Relaxed structures: AlP

Shear strain was applied to AlP between [001] and [110]. The strain is the decrease of the right angle between them, in hundredths of a radian. Only the atoms relaxed in the strained cells.

AlP (F-43m), relaxed in PBE+D4 (VASP):
{"group": "F-43m", "cell": {"a": 5.45}, "sites": [["Al", "4a", 0, 0, 0], ["P", "4c", 0.25, 0.25, 0.25]]}

AlP (F-43m), +0.75% shear strain between [001] and [110], relaxed in PBEsol (GPAW):
{"group": "Cm", "cell": {"a": 6.683, "b": 3.872, "c": 3.872, "beta": 124.98}, "sites": [["Al", "2a", 0, 0, 0.9992], ["P", "2a", 0.25, 0.5, 0.2508]]}

AlP (F-43m), +0.75% shear strain between [001] and [110], relaxed in PBE+D4 (VASP):
{"group": "Cm", "cell": {"a": 6.651, "b": 3.854, "c": 3.854, "beta": 124.98}, "sites": [["Al", "2a", 0.5, 0.5, 0.0008], ["P", "2a", 0.25, 0, 0.7492]]}

AlP (F-43m), +0.75% shear strain between [001] and [110], relaxed in r2SCAN (GPAW):
{"group": "Cm", "cell": {"a": 6.69, "b": 3.876, "c": 3.876, "beta": 124.98}, "sites": [["Al", "2a", 0.5, 0.5, 0.0008], ["P", "2a", 0.25, 0, 0.7492]]}

AlP (F-43m), +1.5% shear strain between [001] and [110], relaxed in PBEsol (GPAW):
{"group": "Cm", "cell": {"a": 6.66, "b": 3.872, "c": 3.872, "beta": 124.69}, "sites": [["Al", "2a", 0, 0, 0.9984], ["P", "2a", 0.25, 0.5, 0.2516]]}

AlP (F-43m), +1.5% shear strain between [001] and [110], relaxed in PBE+D4 (VASP):
{"group": "Cm", "cell": {"a": 6.628, "b": 3.854, "c": 3.854, "beta": 124.69}, "sites": [["Al", "2a", 0.5, 0.5, 0.0017], ["P", "2a", 0.25, 0, 0.7483]]}

AlP (F-43m), +1.5% shear strain between [001] and [110], relaxed in r2SCAN (GPAW):
{"group": "Cm", "cell": {"a": 6.666, "b": 3.876, "c": 3.876, "beta": 124.69}, "sites": [["Al", "2a", 0.5, 0.5, 0.0015], ["P", "2a", 0.25, 0, 0.7485]]}

AlP (F-43m), +2.25% shear strain between [001] and [110], relaxed in PBEsol (GPAW):
{"group": "Cm", "cell": {"a": 6.636, "b": 3.872, "c": 3.873, "beta": 124.4}, "sites": [["Al", "2a", 0.0001, 0, 0.9976], ["P", "2a", 0.2499, 0.5, 0.2524]]}

AlP (F-43m), +2.25% shear strain between [001] and [110], relaxed in PBE+D4 (VASP):
{"group": "Cm", "cell": {"a": 6.604, "b": 3.854, "c": 3.854, "beta": 124.4}, "sites": [["Al", "2a", 0.4999, 0.5, 0.0025], ["P", "2a", 0.2501, 0, 0.7475]]}

AlP (F-43m), +2.25% shear strain between [001] and [110], relaxed in r2SCAN (GPAW):
{"group": "Cm", "cell": {"a": 6.642, "b": 3.876, "c": 3.876, "beta": 124.4}, "sites": [["Al", "2a", 0.4999, 0.5, 0.0022], ["P", "2a", 0.2501, 0, 0.7478]]}
